Ag2MnGeS4 (I-42m)

This crystal was derived from Ag2FeGeTe4 (I-42m; itself made from Tl2MnGeTe4 by substitution) by replacing Fe by Mn, then replacing Te by S.

Method
The geometry is from PBEsol (VASP, 500 eV cutoff) under symmetry constraints. Values from the machine-learned potential PET-OMat-S follow a separate relaxation.

Computing times, on virtual CPUs of a shared server
Method | k-points | One run
PBEsol (VASP) | 7×7×7 | 3.1 min on 2 CPUs
PET-OMat-S | n/a | under 1 s on 1 CPU
One run is the wall time to compute the 8-atom cell from scratch, at fixed geometry with those k-points, plus any analysis of its bands, orbitals and charges, which differs between methods.

A machine-learned potential finds that this structure, once disturbed, distorts and gains at least 98 meV per atom. The formation energy's elemental references include antiferromagnetic fcc Mn and the S8 molecule. In PBEsol, the valence edge lies off the points of symmetry and was only roughly located, which at times puts the hole mass 10% or more off. Bulk Ag2MnGeS4 was computed with parallel spins. At its relaxed geometry under PBEsol, one antiparallel start ends about 75 meV per magnetic atom lower, so the moment, gap and stability given are not the ground state's.

Structure
Tetragonal, I-42m (No. 121), with a = 6.948 Å, c = 6.055 Å
Mn 2b (0, 0, 1/2)
Ge 2a (0, 0, 0)
Ag 4c (0, 1/2, 0)
S 8i (0.321, 0.321, 0.275)

Properties
Property | PBEsol | PET-OMat-S
Band gap (eV) | 0.31 | n/a
Formation energy (eV/atom) | −0.156 | −0.183
Spin moment per atom (μB) | 0.63 | n/a
Volume per atom (Å³) | 18.27 | 19.72
Harmonic-mean electron mass (m_e) | 0.143 | n/a
Harmonic-mean hole mass (m_e) | 0.67 | n/a

In PBEsol the valence edge is mainly S p and Mn d; the conduction edge is mainly Ag s and S s.

Stability
At 0 K, PET-OMat-S finds it unstable, with imaginary vibration at the zone centre (down to 61i cm⁻¹).